Relaxed structures: TiO2

In TiO2, one Ti atom in 10 was replaced by Mg or Au. All runs used one cell of 30 atoms, in which the atoms and the lattice relaxed.

Mg substituting for Ti in TiO2 (I41/amd), 1 in 10, spin-polarized, relaxed in r2SCAN:
{"group": "I-4", "cell": {"a": 8.498, "c": 9.56}, "sites": [["Mg", "2b", 0, 0, 0.5], ["O", "4e", 0, 0, 0.2777], ["O", "4f", 0, 0.5, 0.5412], ["O", "8g", 0.0952, 0.701, 0.2136], ["O", "8g", 0.1001, 0.1984, 0.0392], ["O", "8g", 0.1028, 0.6973, 0.7919], ["O", "8g", 0.107, 0.2052, 0.4535], ["Ti", "2d", 0, 0.5, 0.75], ["Ti", "8g", 0.1002, 0.1972, 0.2531], ["Ti", "8g", 0.1033, 0.6996, 0.0003]]}

Mg substituting for Ti in TiO2 (I41/amd), 1 in 10, spin-polarized, relaxed in PBEsol:
{"group": "I-4", "cell": {"a": 8.48, "c": 9.531}, "sites": [["Mg", "2b", 0, 0, 0.5], ["O", "4e", 0, 0, 0.2769], ["O", "4f", 0, 0.5, 0.541], ["O", "8g", 0.0958, 0.7009, 0.2134], ["O", "8g", 0.1005, 0.1988, 0.0393], ["O", "8g", 0.1021, 0.6976, 0.7914], ["O", "8g", 0.1063, 0.2057, 0.4539], ["Ti", "2d", 0, 0.5, 0.75], ["Ti", "8g", 0.0998, 0.1975, 0.2525], ["Ti", "8g", 0.1031, 0.6998, 0.0007]]}

Au substituting for Ti in TiO2 (I41/amd), 1 in 10, spin-polarized, relaxed in r2SCAN:
{"group": "I-4", "cell": {"a": 8.546, "c": 9.579}, "sites": [["Au", "2b", 0, 0, 0.5], ["O", "4e", 0, 0, 0.2927], ["O", "4f", 0, 0.5, 0.543], ["O", "8g", 0.0971, 0.7001, 0.211], ["O", "8g", 0.0988, 0.1963, 0.0446], ["O", "8g", 0.1, 0.6987, 0.7924], ["O", "8g", 0.1109, 0.2102, 0.4545], ["Ti", "2d", 0, 0.5, 0.75], ["Ti", "8g", 0.0948, 0.7017, 0.9968], ["Ti", "8g", 0.104, 0.2071, 0.2503]]}

Au substituting for Ti in TiO2 (I41/amd), 1 in 10, spin-polarized, relaxed in PBEsol:
{"group": "I-4", "cell": {"a": 8.523, "c": 9.563}, "sites": [["Au", "2b", 0, 0, 0.5], ["O", "4e", 0, 0, 0.2928], ["O", "4f", 0, 0.5, 0.5428], ["O", "8g", 0.0972, 0.6998, 0.2107], ["O", "8g", 0.0986, 0.196, 0.0444], ["O", "8g", 0.1006, 0.6983, 0.7925], ["O", "8g", 0.1111, 0.2097, 0.4543], ["Ti", "2d", 0, 0.5, 0.75], ["Ti", "8g", 0.095, 0.7014, 0.9969], ["Ti", "8g", 0.1041, 0.207, 0.2497]]}

Au substituting for Ti in TiO2 (I41/amd), 1 in 10, spin-polarized, relaxed in HSE06:
{"group": "I-4", "cell": {"a": 8.505, "c": 9.577}, "sites": [["Au", "2b", 0, 0, 0.5], ["O", "4e", 0, 0, 0.2944], ["O", "4f", 0, 0.5, 0.5443], ["O", "8g", 0.0969, 0.7004, 0.21], ["O", "8g", 0.099, 0.1968, 0.0456], ["O", "8g", 0.0997, 0.6991, 0.7933], ["O", "8g", 0.11, 0.2106, 0.4539], ["Ti", "2d", 0, 0.5, 0.75], ["Ti", "8g", 0.095, 0.7017, 0.9969], ["Ti", "8g", 0.1039, 0.207, 0.2506]]}
